Relaxed structures: Hf2Zr2VN5

In Hf2Zr2VN5, one N atom in 20 (next to 3 Hf and 3 Zr) was replaced by B, O or S. All runs used one cell of 40 atoms, in which the atoms and the lattice relaxed.

Hf2Zr2VN5 (R-3m), not the ground state, relaxed in r2SCAN (doubtful):
{"group": "R-3m", "cell": {"a": 3.184, "c": 38.405}, "sites": [["Hf", "6c", 0, 0, 0.3949], ["N", "3b", 0, 0, 0.5], ["N", "6c", 0, 0, 0.0954], ["N", "6c", 0, 0, 0.3032], ["V", "3a", 0, 0, 0], ["Zr", "6c", 0, 0, 0.2008]]}

B substituting for N (next to 3 Hf and 3 Zr) in Hf2Zr2VN5 (R-3m), 1 in 20, spin-polarized, relaxed in r2SCAN (doubtful):
{"group": "R3m", "cell": {"a": 6.435, "c": 38.564}, "sites": [["B", "3a", 0, 0, 0.9026], ["Hf", "3a", 0, 0, 0.3957], ["Hf", "3a", 0, 0, 0.6044], ["Hf", "9b", 0.0003, 0.5001, 0.6043], ["Hf", "9b", 0.1667, 0.3335, 0.7291], ["N", "3a", 0, 0, 0.0959], ["N", "3a", 0, 0, 0.3033], ["N", "3a", 0, 0, 0.4986], ["N", "3a", 0, 0, 0.6984], ["N", "9b", 0.0002, 0.5001, 0.9038], ["N", "9b", 0.0005, 0.5002, 0.096], ["N", "9b", 0.0013, 0.5006, 0.6982], ["N", "9b", 0.0046, 0.5023, 0.3027], ["N", "9b", 0.1673, 0.3345, 0.833], ["V", "3a", 0, 0, 0.9986], ["V", "9b", 0, 0.5, 0.0007], ["Zr", "3a", 0, 0, 0.2006], ["Zr", "3a", 0, 0, 0.7993], ["Zr", "9b", 0.0014, 0.5007, 0.7988], ["Zr", "9b", 0.1667, 0.3333, 0.5341]]}

B substituting for N (next to 3 Hf and 3 Zr) in Hf2Zr2VN5 (R-3m), 1 in 20, spin-polarized, relaxed in PBEsol (doubtful):
{"group": "R3m", "cell": {"a": 6.337, "c": 38.392}, "sites": [["B", "3a", 0, 0, 0.9032], ["Hf", "3a", 0, 0, 0.3938], ["Hf", "3a", 0, 0, 0.6033], ["Hf", "9b", 0.1672, 0.3344, 0.7295], ["Hf", "9b", 0.1672, 0.3345, 0.9384], ["N", "3a", 0, 0, 0.0956], ["N", "3a", 0, 0, 0.3059], ["N", "3a", 0, 0, 0.4987], ["N", "3a", 0, 0, 0.6984], ["N", "9b", 0.001, 0.5005, 0.6962], ["N", "9b", 0.0025, 0.5013, 0.9041], ["N", "9b", 0.0027, 0.5014, 0.0957], ["N", "9b", 0.0032, 0.5016, 0.3037], ["N", "9b", 0.1668, 0.3335, 0.8332], ["V", "3a", 0, 0, 0.0019], ["V", "9b", 0.1826, 0.3652, 0.3332], ["Zr", "3a", 0, 0, 0.2009], ["Zr", "3a", 0, 0, 0.7991], ["Zr", "9b", 0.0014, 0.5007, 0.2008], ["Zr", "9b", 0.0017, 0.5009, 0.7985]]}

O substituting for N (next to 3 Hf and 3 Zr) in Hf2Zr2VN5 (R-3m), 1 in 20, spin-polarized, relaxed in r2SCAN (doubtful):
{"group": "R3m", "cell": {"a": 6.422, "c": 38.41}, "sites": [["Hf", "3a", 0, 0, 0.3959], ["Hf", "3a", 0, 0, 0.6042], ["Hf", "9b", 0, 0.5, 0.6044], ["Hf", "9b", 0.0078, 0.5039, 0.3949], ["N", "3a", 0, 0, 0.3022], ["N", "3a", 0, 0, 0.5013], ["N", "3a", 0, 0, 0.6974], ["N", "3a", 0, 0, 0.9039], ["N", "9b", 0.0003, 0.5002, 0.9041], ["N", "9b", 0.0008, 0.5004, 0.3021], ["N", "9b", 0.003, 0.5015, 0.6982], ["N", "9b", 0.1679, 0.3357, 0.429], ["N", "9b", 0.1685, 0.3369, 0.8331], ["O", "3a", 0, 0, 0.0958], ["V", "3a", 0, 0, 0.9988], ["V", "9b", 0.0011, 0.5006, 0.0005], ["Zr", "3a", 0, 0, 0.2007], ["Zr", "3a", 0, 0, 0.7995], ["Zr", "9b", 0.0004, 0.5002, 0.2006], ["Zr", "9b", 0.1732, 0.3464, 0.1333]]}

O substituting for N (next to 3 Hf and 3 Zr) in Hf2Zr2VN5 (R-3m), 1 in 20, spin-polarized, relaxed in PBEsol (doubtful):
{"group": "R3m", "cell": {"a": 6.318, "c": 38.258}, "sites": [["Hf", "3a", 0, 0, 0.3965], ["Hf", "3a", 0, 0, 0.6057], ["Hf", "9b", 0.0011, 0.5006, 0.6041], ["Hf", "9b", 0.0085, 0.5043, 0.3945], ["N", "3a", 0, 0, 0.3026], ["N", "3a", 0, 0, 0.5008], ["N", "3a", 0, 0, 0.6949], ["N", "3a", 0, 0, 0.9041], ["N", "9b", 0.0031, 0.5015, 0.6968], ["N", "9b", 0.1667, 0.3335, 0.6375], ["N", "9b", 0.1677, 0.3353, 0.2378], ["N", "9b", 0.1678, 0.3355, 0.8331], ["N", "9b", 0.1681, 0.3362, 0.4289], ["O", "3a", 0, 0, 0.0951], ["V", "3a", 0, 0, 0.9979], ["V", "9b", 0.0242, 0.5121, 0.0009], ["Zr", "3a", 0, 0, 0.2011], ["Zr", "3a", 0, 0, 0.799], ["Zr", "9b", 0.1669, 0.3338, 0.5344], ["Zr", "9b", 0.1711, 0.3422, 0.1328]]}

S substituting for N (next to 3 Hf and 3 Zr) in Hf2Zr2VN5 (R-3m), 1 in 20, spin-polarized, relaxed in r2SCAN (doubtful):
{"group": "R3m", "cell": {"a": 6.472, "c": 38.72}, "sites": [["Hf", "3a", 0, 0, 0.3961], ["Hf", "3a", 0, 0, 0.6044], ["Hf", "9b", 0.0161, 0.508, 0.3924], ["Hf", "9b", 0.167, 0.3339, 0.938], ["N", "3a", 0, 0, 0.3014], ["N", "3a", 0, 0, 0.5052], ["N", "3a", 0, 0, 0.6945], ["N", "3a", 0, 0, 0.9041], ["N", "9b", 0.0007, 0.5003, 0.9044], ["N", "9b", 0.1668, 0.3335, 0.8341], ["N", "9b", 0.1671, 0.3342, 0.6348], ["N", "9b", 0.1673, 0.3347, 0.0306], ["N", "9b", 0.1689, 0.3378, 0.4285], ["S", "3a", 0, 0, 0.0979], ["V", "3a", 0, 0, 0.9989], ["V", "9b", 0.0027, 0.5014, 0.9995], ["Zr", "3a", 0, 0, 0.201], ["Zr", "3a", 0, 0, 0.7994], ["Zr", "9b", 0.0005, 0.5002, 0.2016], ["Zr", "9b", 0.181, 0.3621, 0.1352]]}

S substituting for N (next to 3 Hf and 3 Zr) in Hf2Zr2VN5 (R-3m), 1 in 20, spin-polarized, relaxed in PBEsol (doubtful):
{"group": "R3m", "cell": {"a": 6.371, "c": 38.534}, "sites": [["Hf", "3a", 0, 0, 0.3947], ["Hf", "3a", 0, 0, 0.6033], ["Hf", "9b", 0.0006, 0.5003, 0.3955], ["Hf", "9b", 0.1759, 0.3518, 0.9415], ["N", "3a", 0, 0, 0.0955], ["N", "3a", 0, 0, 0.3081], ["N", "3a", 0, 0, 0.4957], ["N", "3a", 0, 0, 0.6974], ["N", "9b", 0.0006, 0.5003, 0.0952], ["N", "9b", 0.002, 0.501, 0.6969], ["N", "9b", 0.0023, 0.5012, 0.304], ["N", "9b", 0.0032, 0.5016, 0.9048], ["N", "9b", 0.1671, 0.3343, 0.8326], ["S", "3a", 0, 0, 0.9031], ["V", "3a", 0, 0, 0.0017], ["V", "9b", 0.173, 0.3459, 0.3335], ["Zr", "3a", 0, 0, 0.2012], ["Zr", "3a", 0, 0, 0.7986], ["Zr", "9b", 0.0237, 0.5119, 0.1982], ["Zr", "9b", 0.1668, 0.3337, 0.1313]]}
